Relaxed structures from a DFT study of Ga on Cu's site in Cu2O (Pn-3m)

They can include metastable forms and reference structures, such as a clean host or a free molecule. Learned potentials proposed many of the starting structures, and made any amorphous part.

A periodic cell (35 Cu, 1 Ga and 18 O atoms, charge +1, net moment 1 μB), relaxed in DD-RSH-CAM:
54
Lattice="0 -4.2466 -8.4931 -8.4931 0 4.2466 -4.2466 8.4931 0" pbc="T T T"
O -3.175 1.061 -7.402
Cu -2.086 -0.004 -6.365
Cu -4.27 2.116 -6.373
Cu -6.468 4.288 -6.392
Cu -4.368 -2.047 -6.313
Cu -6.436 0.067 -6.347
O -5.37 3.21 -5.379
O -0.996 -1.056 -5.318
O -5.393 -0.978 -5.252
O -9.567 3.193 -5.321
Cu -2.055 -2.129 -4.271
Cu -6.386 2.148 -4.263
Cu -8.462 4.239 -4.269
Cu -4.27 4.235 -4.31
Cu -6.39 -2.144 -4.236
Cu -8.516 0.047 -4.222
Cu -4.286 0.041 -4.196
Cu -10.594 2.098 -4.245
Cu -2.136 2.108 -4.207
O -7.427 -3.344 -3.274
O -7.408 1.075 -3.171
O -7.37 5.3 -3.22
O -3.173 1.038 -3.127
Cu -2.074 -0.113 -2.165
Cu -10.598 4.151 -2.153
Cu -8.441 6.345 -2.17
Cu -4.133 6.362 -2.154
Cu -8.332 -2.124 -2.077
Cu -6.345 -0.011 -2.143
Cu -8.475 2.108 -2.097
Cu -4.244 2.107 -2.091
Cu -6.325 4.228 -2.143
O -5.267 -1.094 -1.123
O -9.549 3.139 -1.035
O -5.303 3.171 -1.035
O -5.129 7.417 -1.024
Cu -10.58 6.342 -0.071
Cu -8.471 0.019 0.021
Cu -4.327 0.021 0.004
Cu -6.408 2.137 0.035
Cu -2.231 2.178 0.042
Cu -4.226 4.239 0.015
Cu -8.517 4.254 -0.002
Cu -6.311 6.342 -0.04
Ga -0.527 0.367 0.129
O -11.662 5.286 0.966
O -7.453 5.351 1.019
O -7.496 1.116 1.137
O -3.347 1.136 1.111
Cu -6.391 0.02 2.125
Cu -10.639 4.273 2.099
Cu -8.515 6.398 2.09
Cu -8.561 2.169 2.192
O -9.632 3.245 3.235

A periodic cell (35 Cu, 1 Ga and 18 O atoms), relaxed in DD-RSH-CAM:
54
Lattice="0 -4.2466 -8.4931 -8.4931 0 4.2466 -4.2466 8.4931 0" pbc="T T T"
O -3.189 1.067 -7.389
Cu -2.099 -0.005 -6.359
Cu -4.286 2.117 -6.353
Cu -4.4 -2.023 -6.294
Cu -6.52 4.29 -6.332
O -0.989 -1.067 -5.34
O -9.589 3.187 -5.313
O -5.391 3.181 -5.339
O -5.402 -0.929 -5.236
Cu -2.061 -2.131 -4.289
Cu -8.492 4.242 -4.268
Cu -4.264 4.205 -4.322
Cu -6.344 -2.127 -4.21
Cu -8.524 0.045 -4.229
Cu -4.264 0.056 -4.193
Cu -10.622 2.108 -4.235
Cu -6.402 2.126 -4.236
Cu -2.118 2.087 -4.195
O -7.348 -3.311 -3.222
O -7.42 1.046 -3.157
O -7.374 5.29 -3.237
O -3.164 1.041 -3.11
Cu -2.07 -0.124 -2.174
Cu -4.147 6.291 -2.227
Cu -8.423 6.356 -2.175
Cu -8.344 -2.136 -2.103
Cu -6.334 -0.013 -2.128
Cu -8.474 2.088 -2.087
Cu -4.238 2.111 -2.069
Cu -10.537 4.161 -2.132
Cu -6.338 4.232 -2.144
O -5.226 -1.067 -1.115
O -5.151 7.331 -1.117
O -9.529 3.122 -1.009
O -5.316 3.184 -1.031
Cu -10.546 6.35 -0.095
Cu -6.313 6.316 -0.08
Cu -8.487 0.018 0.011
Cu -4.313 0.046 0.025
Cu -6.407 2.147 0.04
Cu -8.484 4.241 0.002
Cu -4.253 4.255 0.031
Ga -0.491 0.323 0.113
Cu -2.308 2.267 0.057
O -11.624 5.26 0.904
O -7.452 5.369 1.014
O -7.492 1.107 1.114
O -3.388 1.155 1.146
Cu -6.402 0.022 2.13
Cu -10.62 4.277 2.072
Cu -6.436 4.332 2.134
Cu -8.519 6.412 2.089
Cu -8.559 2.186 2.165
O -9.624 3.272 3.215

A periodic cell (36 Cu and 18 O atoms), relaxed in DD-RSH-CAM:
54
Lattice="0 -4.2466 -8.4931 -8.4931 0 4.2466 -4.2466 8.4931 0" pbc="T T T"
O -3.187 1.043 -7.474
Cu -4.238 -2.117 -6.368
Cu -2.123 0.006 -6.393
Cu -4.227 2.106 -6.415
Cu -6.363 4.24 -6.39
O -5.295 -1.054 -5.308
O -1.065 -1.047 -5.315
O -9.521 3.2 -5.278
O -5.285 3.175 -5.346
Cu -4.233 0.019 -4.254
Cu -10.601 2.125 -4.254
Cu -6.348 2.122 -4.277
Cu -4.237 4.237 -4.272
Cu -6.361 -2.112 -4.249
Cu -2.114 -2.094 -4.234
Cu -8.496 0.011 -4.244
Cu -8.464 4.27 -4.219
O -7.431 -3.173 -3.19
O -7.418 1.08 -3.204
O -3.181 1.083 -3.181
O -7.41 5.347 -3.156
Cu -8.494 -2.114 -2.123
Cu -4.251 -2.099 -2.106
Cu -6.381 0.008 -2.133
Cu -2.128 0.008 -2.123
Cu -8.485 2.133 -2.138
Cu -4.27 2.117 -2.123
Cu -6.383 4.247 -2.103
Cu -10.616 4.253 -2.131
Cu -4.255 6.369 -2.121
O -5.34 -1.057 -1.055
O -5.349 3.148 -1.054
O -9.551 3.187 -1.072
O -5.314 7.434 -1.061
Cu -8.502 -0.005 0.016
Cu -4.267 -0.004 0.008
Cu -10.613 2.134 -0.006
Cu -6.394 2.099 0.021
Cu -2.132 2.122 0.01
Cu -8.499 4.243 0.006
Cu -4.264 4.223 -0.022
Cu -10.64 6.366 0.005
Cu -6.377 6.364 -0.001
O -7.442 1.043 1.103
O -3.194 1.056 1.063
O -11.695 5.298 1.064
O -7.44 5.307 1.069
Cu -8.505 2.13 2.145
Cu -10.631 4.242 2.129
Cu -6.364 4.247 2.121
Cu -8.482 6.372 2.149
Cu -6.353 -0.011 2.156
O -9.566 3.19 3.198
Cu -8.492 0.003 4.244
